Trigonal In5NP2Sb2 from first principles

The starting structure is that of InP (F-43m), with 1/5 of the P replaced by N and 2/5 of the P replaced by Sb in one ordered arrangement.

Method
Our DFT code relaxed the cell in r2SCAN, with our DFT code's soft PAW datasets, plane waves to 500 eV, Gaussian smearing of 0.1 eV. A copy was also relaxed with PBEsol (our DFT code) and the machine-learned potential PET-OMat-S.

Computing times, on virtual CPUs of a shared AMD EPYC server
Method | k-points | One run
r2SCAN (our DFT code) | 8×8×8 | 1.7 min on 2 CPUs
r2SCAN (VASP) | 8×8×8 | not given
PBEsol (our DFT code) | 8×8×8 | 2.1 min on 2 CPUs
r2SCAN+SOC (our DFT code) | 8×8×8 | 2.2 min on 4 CPUs
HSE06 (our DFT code) | 8×8×8 | 1.7 min on 16 CPUs
HSEsol (our DFT code) | 5×5×5 | 48 s on 6 CPUs
PET-OMat-S | n/a | under 1 s on 1 CPU
One run is the wall time to compute the 10-atom cell from scratch, at fixed geometry with those k-points, plus any analysis of its bands, orbitals and charges, which differs between methods.

The formation energy's elemental references include orthorhombic P. The density of states is a broadened average over interpolated bands, and can be 20% or more from the value at the Fermi level itself.

Structure
Trigonal, R3m (No. 160, hexagonal axes), with a = 4.219 Å, c = 52.664 Å
N 3a (0, 0, 0.3503)
P 3a (0, 0, 0.9588), 3a (0, 0, 0.7411)
In 3a (0, 0, 0.0080), 3a (0, 0, 0.6103), 3a (0, 0, 0.1991), 3a (0, 0, 0.7888), 3a (0, 0, 0.3911)
Sb 3a (0, 0, 0.5561), 3a (0, 0, 0.1463)

Stability
At 0 K, PBEsol finds no imaginary vibration at the zone centre.

Properties
Property | r2SCAN | PBEsol | PET-OMat-S
Formation energy (eV/atom) | −0.053 | 0.080 | 0.059
Volume per atom (Å³) | 27.06 | 26.62 | 27.92
Bulk modulus (GPa) | n/a | 57 | 47
Density of states at E_F (states/eV per atom) | 0.09 | 0.12 | n/a
Highest phonon at Γ (cm⁻¹) | n/a | 506 | 478

It has no band gap in r2SCAN. It has none in HSE06 either.